Relaxed structures: Cs2TeI6

In Cs2TeI6, one I atom in 24 was replaced by S, Se or Br. All runs used one cell of 36 atoms, in which the atoms and the lattice relaxed.

Cs2TeI6 (Fm-3m), relaxed in r2SCAN+D3(BJ) (our DFT code):
{"group": "Fm-3m", "cell": {"a": 11.743}, "sites": [["Cs", "8c", 0.25, 0.25, 0.25], ["I", "24e", 0, 0, 0.2511], ["Te", "4a", 0, 0, 0]]}

Cs2TeI6 (Fm-3m), relaxed in r2SCANh (our DFT code):
{"group": "Fm-3m", "cell": {"a": 11.87}, "sites": [["Cs", "8c", 0.25, 0.25, 0.25], ["I", "24e", 0, 0, 0.2482], ["Te", "4a", 0, 0, 0]]}

S substituting for I in Cs2TeI6 (Fm-3m), 1 in 24, spin-polarized, relaxed in r2SCAN (our DFT code):
{"group": "P4mm", "cell": {"a": 11.863, "c": 11.79}, "sites": [["Cs", "4d", 0.2458, 0.2458, 0.2479], ["Cs", "4d", 0.2478, 0.2478, 0.7518], ["I", "1a", 0, 0, 0.7418], ["I", "1b", 0.5, 0.5, 0.2506], ["I", "1b", 0.5, 0.5, 0.75], ["I", "2c", 0, 0.5, 0.2502], ["I", "2c", 0, 0.5, 0.7506], ["I", "4e", 0, 0.2503, 0.5002], ["I", "4e", 0, 0.2506, 0.0009], ["I", "4f", 0.2488, 0.5, 0.4992], ["I", "4f", 0.251, 0.5, 0.0005], ["S", "1a", 0, 0, 0.2241], ["Te", "1a", 0, 0, 0.0306], ["Te", "1b", 0.5, 0.5, 0.0006], ["Te", "2c", 0, 0.5, 0.4993]]}

S substituting for I in Cs2TeI6 (Fm-3m), 1 in 24, spin-polarized, relaxed in PBEsol (our DFT code):
{"group": "P4mm", "cell": {"a": 11.602, "c": 11.409}, "sites": [["Cs", "4d", 0.245, 0.245, 0.248], ["Cs", "4d", 0.2481, 0.2481, 0.7519], ["I", "1a", 0, 0, 0.7373], ["I", "1b", 0.5, 0.5, 0.2565], ["I", "1b", 0.5, 0.5, 0.7438], ["I", "2c", 0, 0.5, 0.2438], ["I", "2c", 0, 0.5, 0.7569], ["I", "4e", 0, 0.2468, 0.5014], ["I", "4e", 0, 0.2544, 0.9993], ["I", "4f", 0.2476, 0.5, 0.0005], ["I", "4f", 0.2522, 0.5, 0.4992], ["S", "1a", 0, 0, 0.2321], ["Te", "1a", 0, 0, 0.0293], ["Te", "1b", 0.5, 0.5, 0.0006], ["Te", "2c", 0, 0.5, 0.499]]}

Se substituting for I in Cs2TeI6 (Fm-3m), 1 in 24, relaxed in r2SCAN (our DFT code):
{"group": "P4mm", "cell": {"a": 11.903, "c": 11.732}, "sites": [["Cs", "4d", 0.2466, 0.2466, 0.7515], ["Cs", "4d", 0.2497, 0.2497, 0.2487], ["I", "1a", 0, 0, 0.7381], ["I", "1b", 0.5, 0.5, 0.251], ["I", "1b", 0.5, 0.5, 0.7477], ["I", "2c", 0, 0.5, 0.2482], ["I", "2c", 0, 0.5, 0.7515], ["I", "4e", 0, 0.2498, 0.004], ["I", "4e", 0, 0.2511, 0.4983], ["I", "4f", 0.2481, 0.5, 0.4994], ["I", "4f", 0.2517, 0.5, 0.9992], ["Se", "1a", 0, 0, 0.2379], ["Te", "1a", 0, 0, 0.0267], ["Te", "1b", 0.5, 0.5, 0.9989], ["Te", "2c", 0, 0.5, 0.4983]]}

Se substituting for I in Cs2TeI6 (Fm-3m), 1 in 24, relaxed in PBEsol (our DFT code):
{"group": "P4mm", "cell": {"a": 11.615, "c": 11.394}, "sites": [["Cs", "4d", 0.2477, 0.2477, 0.7511], ["Cs", "4d", 0.249, 0.249, 0.2486], ["I", "1a", 0, 0, 0.7365], ["I", "1b", 0.5, 0.5, 0.2562], ["I", "1b", 0.5, 0.5, 0.7428], ["I", "2c", 0, 0.5, 0.243], ["I", "2c", 0, 0.5, 0.757], ["I", "4e", 0, 0.2467, 0.4986], ["I", "4e", 0, 0.2538, 0.0021], ["I", "4f", 0.2478, 0.5, 0.9995], ["I", "4f", 0.252, 0.5, 0.4996], ["Se", "1a", 0, 0, 0.2451], ["Te", "1a", 0, 0, 0.0249], ["Te", "1b", 0.5, 0.5, 0.9994], ["Te", "2c", 0, 0.5, 0.4985]]}

Se substituting for I in Cs2TeI6 (Fm-3m), 1 in 24, relaxed in HSE06 (our DFT code):
{"group": "P4mm", "cell": {"a": 11.876, "c": 11.967}, "sites": [["Cs", "4d", 0.2443, 0.2443, 0.2494], ["Cs", "4d", 0.2468, 0.2468, 0.7497], ["I", "1a", 0, 0, 0.7508], ["I", "1b", 0.5, 0.5, 0.245], ["I", "1b", 0.5, 0.5, 0.7552], ["I", "2c", 0, 0.5, 0.2549], ["I", "2c", 0, 0.5, 0.7451], ["I", "4e", 0, 0.2467, 0.9998], ["I", "4e", 0, 0.2528, 0.5007], ["I", "4f", 0.2467, 0.5, 0.4993], ["I", "4f", 0.2532, 0.5, 0.0003], ["Se", "1a", 0, 0, 0.2286], ["Te", "1a", 0, 0, 0.0246], ["Te", "1b", 0.5, 0.5, 0.0005], ["Te", "2c", 0, 0.5, 0.4993]]}

Br substituting for I in Cs2TeI6 (Fm-3m), 1 in 24, relaxed in r2SCAN (our DFT code):
{"group": "P4mm", "cell": {"a": 11.879, "c": 11.861}, "sites": [["Br", "1a", 0, 0, 0.2356], ["Cs", "4d", 0.2474, 0.2474, 0.2499], ["Cs", "4d", 0.2504, 0.2504, 0.7502], ["I", "1a", 0, 0, 0.755], ["I", "1b", 0.5, 0.5, 0.2492], ["I", "1b", 0.5, 0.5, 0.7507], ["I", "2c", 0, 0.5, 0.2504], ["I", "2c", 0, 0.5, 0.7488], ["I", "4e", 0, 0.2488, 0.0035], ["I", "4e", 0, 0.2506, 0.4986], ["I", "4f", 0.2488, 0.5, 0.4995], ["I", "4f", 0.2511, 0.5, 0.0003], ["Te", "1a", 0, 0, 0.0036], ["Te", "1b", 0.5, 0.5, 0.0006], ["Te", "2c", 0, 0.5, 0.4992]]}

Br substituting for I in Cs2TeI6 (Fm-3m), 1 in 24, relaxed in PBEsol (our DFT code):
{"group": "P4mm", "cell": {"a": 11.585, "c": 11.572}, "sites": [["Br", "1a", 0, 0, 0.2397], ["Cs", "4d", 0.2476, 0.2476, 0.2502], ["Cs", "4d", 0.2503, 0.2503, 0.7504], ["I", "1a", 0, 0, 0.7509], ["I", "1b", 0.5, 0.5, 0.2531], ["I", "1b", 0.5, 0.5, 0.7467], ["I", "2c", 0, 0.5, 0.2464], ["I", "2c", 0, 0.5, 0.7528], ["I", "4e", 0, 0.2466, 0.499], ["I", "4e", 0, 0.2529, 0.003], ["I", "4f", 0.247, 0.5, 0], ["I", "4f", 0.2529, 0.5, 0.4995], ["Te", "1a", 0, 0, 0.0036], ["Te", "1b", 0.5, 0.5, 0.0003], ["Te", "2c", 0, 0.5, 0.4993]]}

Br substituting for I in Cs2TeI6 (Fm-3m), 1 in 24, relaxed in r2SCAN+D3(BJ) (our DFT code):
{"group": "P4mm", "cell": {"a": 11.722, "c": 11.698}, "sites": [["Br", "1a", 0, 0, 0.2389], ["Cs", "4d", 0.2476, 0.2476, 0.2501], ["Cs", "4d", 0.2501, 0.2501, 0.7503], ["I", "1a", 0, 0, 0.7527], ["I", "1b", 0.5, 0.5, 0.2517], ["I", "1b", 0.5, 0.5, 0.7481], ["I", "2c", 0, 0.5, 0.2479], ["I", "2c", 0, 0.5, 0.7515], ["I", "4e", 0, 0.248, 0.4984], ["I", "4e", 0, 0.2513, 0.0033], ["I", "4f", 0.2486, 0.5, 0.0002], ["I", "4f", 0.2513, 0.5, 0.4995], ["Te", "1a", 0, 0, 0.004], ["Te", "1b", 0.5, 0.5, 0.0004], ["Te", "2c", 0, 0.5, 0.4992]]}

Br substituting for I in Cs2TeI6 (Fm-3m), 1 in 24, relaxed in r2SCANh (our DFT code):
{"group": "P4mm", "cell": {"a": 11.849, "c": 11.834}, "sites": [["Br", "1a", 0, 0, 0.2351], ["Cs", "4d", 0.2475, 0.2475, 0.2497], ["Cs", "4d", 0.2503, 0.2503, 0.75], ["I", "1a", 0, 0, 0.7555], ["I", "1b", 0.5, 0.5, 0.2487], ["I", "1b", 0.5, 0.5, 0.7512], ["I", "2c", 0, 0.5, 0.251], ["I", "2c", 0, 0.5, 0.7485], ["I", "4e", 0, 0.2484, 0.0036], ["I", "4e", 0, 0.251, 0.4987], ["I", "4f", 0.2485, 0.5, 0.4996], ["I", "4f", 0.2515, 0.5, 0.0003], ["Te", "1a", 0, 0, 0.0037], ["Te", "1b", 0.5, 0.5, 0.0006], ["Te", "2c", 0, 0.5, 0.4993]]}

Br substituting for I in Cs2TeI6 (Fm-3m), 1 in 24, relaxed in HSE06 (VASP):
{"group": "P4mm", "cell": {"a": 11.919, "c": 11.922}, "sites": [["Br", "1a", 0, 0, 0.231], ["Cs", "4d", 0.247, 0.247, 0.2507], ["Cs", "4d", 0.2509, 0.2509, 0.751], ["I", "1a", 0, 0, 0.7574], ["I", "1b", 0.5, 0.5, 0.2458], ["I", "1b", 0.5, 0.5, 0.754], ["I", "2c", 0, 0.5, 0.2537], ["I", "2c", 0, 0.5, 0.7455], ["I", "4e", 0, 0.2459, 0.0027], ["I", "4e", 0, 0.2537, 0.499], ["I", "4f", 0.2459, 0.5, 0.4994], ["I", "4f", 0.254, 0.5, 0.0003], ["Te", "1a", 0, 0, 0.0024], ["Te", "1b", 0.5, 0.5, 0.0006], ["Te", "2c", 0, 0.5, 0.4992]]}
